Relaxed structures: SnSi7Ge8

One point defect at a time was put into SnSi7Ge8: Ge vacancy (site 5 of 8); Si-on-Ge antisite (site 7 of 8). The perfect cell has 32 atoms. Its lattice was held, and the atoms relaxed.

A neutral Ge vacancy (site 5 of 8) in SnSi7Ge8 (Pm), 32-atom cell, relaxed in PBEsol (VASP):
31
Lattice="3.9676 -1.1985 6.7598 -3.9676 -1.1985 6.7598 0 -11.9524 -6.7603" pbc="T T T"
Ge -0.021 -8.318 -3.753
Ge 0.029 -11.886 -2.214
Si -0.064 -9.563 -1.657
Ge 1.984 -9.109 -0.458
Ge 0.017 -2.261 -0.42
Si -0.029 -12.994 -0.05
Ge -1.984 -9.511 -0.083
Sn 1.984 -6.555 0.021
Sn -1.984 -6.784 0.11
Si -1.984 -12.192 1.102
Ge 1.984 -12.483 1.227
Ge -0.002 -5.824 1.473
Si 1.984 -10.128 1.717
Si -0.008 -3.438 1.704
Ge 1.984 -2.793 2.923
Ge 0.021 -9.516 3.007
Ge -1.984 -2.852 2.96
Si -1.984 -13.497 3.182
Si 1.984 -13.648 3.337
Si 0.029 -7.115 3.452
Si 3.939 -7.115 3.452
Ge -0.029 -13.084 4.546
Ge -1.984 -6.423 4.581
Ge 1.984 -6.447 4.703
Si 0.064 -10.761 5.103
Si -1.984 -4.058 5.051
Si 1.984 -4.004 5.069
Ge -0.017 -3.46 6.34
Si 0.029 -14.192 6.71
Ge 0.002 -7.023 8.233
Si 0.008 -4.637 8.464

A neutral Si-on-Ge antisite (site 7 of 8) in SnSi7Ge8 (Pm), 32-atom cell, relaxed in PBEsol (VASP):
32
Lattice="3.9676 -1.1985 6.7598 -3.9676 -1.1985 6.7598 0 -11.9524 -6.7603" pbc="T T T"
Ge 0.004 -8.361 -3.806
Ge 0 -11.987 -2.129
Si 0.001 -9.627 -1.725
Ge -1.984 -9.142 -0.453
Ge 1.984 -9.133 -0.452
Ge 0.004 -2.397 -0.429
Sn -1.984 -6.589 0.002
Ge -1.984 -12.58 1.276
Ge 1.984 -12.579 1.275
Ge 0.002 -5.875 1.417
Si -1.984 -10.207 1.701
Si 1.984 -10.197 1.704
Si 0 -3.518 1.721
Ge -0.004 -9.559 2.954
Ge -1.984 -2.947 2.967
Ge 1.984 -2.943 2.965
Si -3.947 -7.154 3.397
Si -0.02 -7.154 3.397
Si -1.984 -0.601 3.384
Si 1.984 -0.6 3.383
Si -1.984 -6.496 4.537
Ge 1.984 -6.496 4.544
Ge 0 -13.185 4.631
Si -0.001 -10.825 5.035
Si -1.984 -4.181 5.044
Si 1.984 -4.148 5.055
Ge -0.004 -3.595 6.33
Sn -1.984 -7.768 6.734
Si -3.965 -1.205 6.758
Si -0.002 -1.205 6.758
Ge -0.002 -7.073 8.177
Si 0 -4.717 8.481
